Relaxed structures: Sr3Zr3Mg2

One point defect at a time was put into Sr3Zr3Mg2: Mg vacancy (8-fold site); Sr vacancy (14-fold site). The perfect cell has 32 atoms. Its lattice was held, and the atoms relaxed.

Sr3Zr3Mg2 (P-4m2), relaxed in PBE (Quantum ESPRESSO):
{"group": "P-4m2", "cell": {"a": 5.389, "c": 8.536}, "sites": [["Mg", "1a", 0, 0, 0], ["Mg", "1d", 0, 0, 0.5], ["Sr", "1b", 0.5, 0.5, 0], ["Sr", "2g", 0, 0.5, 0.7349], ["Zr", "1c", 0.5, 0.5, 0.5], ["Zr", "2g", 0, 0.5, 0.3235]]}

A neutral Mg vacancy (8-fold site) in Sr3Zr3Mg2 (P-4m2), 32-atom cell, relaxed in PBE (Quantum ESPRESSO):
{"group": "I-4m2", "cell": {"a": 10.777, "c": 17.072}, "sites": [["Mg", "2b", 0, 0, 0.5], ["Mg", "2c", 0, 0.5, 0.25], ["Mg", "2d", 0, 0.5, 0.75], ["Mg", "4e", 0, 0, 0.2715], ["Mg", "4f", 0, 0.5, 0.0307], ["Sr", "8h", 0.2334, 0.2666, 0.25], ["Sr", "8i", 0, 0.184, 0.0993], ["Sr", "8i", 0, 0.2541, 0.6173], ["Zr", "8g", 0.2452, 0.2452, 0.5], ["Zr", "8i", 0, 0.2389, 0.4115], ["Zr", "8i", 0, 0.298, 0.9062]]}

A neutral Sr vacancy (14-fold site) in Sr3Zr3Mg2 (P-4m2), 32-atom cell, relaxed in PBE (Quantum ESPRESSO):
{"group": "I-4m2", "cell": {"a": 10.777, "c": 17.072}, "sites": [["Mg", "8g", 0.2414, 0.2414, 0.5], ["Mg", "8h", 0.2456, 0.2544, 0.25], ["Sr", "2b", 0, 0, 0.5], ["Sr", "4f", 0, 0.5, 0.0137], ["Sr", "8i", 0, 0.2095, 0.1182], ["Sr", "8i", 0, 0.2576, 0.6303], ["Zr", "2c", 0, 0.5, 0.25], ["Zr", "2d", 0, 0.5, 0.75], ["Zr", "4e", 0, 0, 0.2629], ["Zr", "8i", 0, 0.2533, 0.3375], ["Zr", "8i", 0, 0.2554, 0.8334]]}
